Pb8S5SeTe2 (P2/m)

The starting structure is that of PbS (Fm-3m), with 1/4 of the S replaced by Te and 1/8 of the S replaced by Se in one ordered arrangement.

The geometry is from HSE06 (VASP, 450 eV cutoff) under symmetry constraints. Single-point runs followed with the hybrid r2SCAN50 (VASP). Values from r2SCAN (VASP) and the machine-learned potential PET-MAD-S 1.6 follow a separate relaxation.

Computing times, on virtual CPUs of a shared Intel Xeon server
Method | k-points | One run
HSE06 (VASP) | 2×4×1 | 7.2 min on 16 CPUs
r2SCAN (VASP) | 4×6×2 | 3.6 min on 8 CPUs
r2SCAN50 (VASP) | 2×3×1 | 2.4 min on 12 CPUs
PET-MAD-S 1.6 | n/a | under 1 s on 1 CPU
One run is the wall time to compute the 16-atom cell from scratch, at fixed geometry with those k-points, plus any analysis of its bands, orbitals and charges, which differs between methods. Semilocal runs correct the energies, forces and stresses of HSE06 (VASP) for a coarse k-mesh, and a single run's time leaves them out.

Spin-orbit coupling is left out of the properties listed below, though the crystal holds Pb and Te. The formation energy's elemental references include the S8 molecule. r2SCAN50 is a global hybrid on r2SCAN. r2SCAN50 typically makes a semiconductor's gap 2.2 eV too wide. The HSE06 k-mesh is coarse, which can put its gap about 0.05 eV off.

Property | HSE06 | r2SCAN | PET-MAD-S 1.6 | r2SCAN50
Band gap (eV) | 0.63 | 0.50 | n/a | 2.49
Formation energy (eV/atom) | −0.508 | −0.606 | −0.626 | n/a
Volume per atom (Å³) | 28.83 | 29.00 | 29.14 | n/a
Bulk modulus (GPa) | n/a | n/a | 50 | n/a

In HSE06 the valence edge is mainly Pb s, Te p and S p.

At 0 K, PET-MAD-S 1.6 finds it unstable, with imaginary vibration at the zone centre (down to 47i cm⁻¹).

The crystal is monoclinic (P2/m). Its primitive cell in extended XYZ format, in Å:
16
Lattice="-1.3027 0 -7.3968 0 4.3371 0 14.3802 0 -0.0046" pbc="T T T"
S 10.507 0 -1.856
S 9.818 2.169 -5.555
S 0 0 0
S 2.571 0 -5.545
S 3.26 2.169 -1.846
Se 6.539 0 -3.701
Te -0.651 2.169 -3.698
Te 7.19 2.169 -0.002
Pb 8.004 0 -6.46
Pb 8.611 2.169 -2.839
Pb 11.647 0 -4.699
Pb 12.401 2.169 -0.839
Pb 1.431 0 -2.703
Pb 0.677 2.169 -6.562
Pb 5.074 0 -0.941
Pb 4.466 2.169 -4.563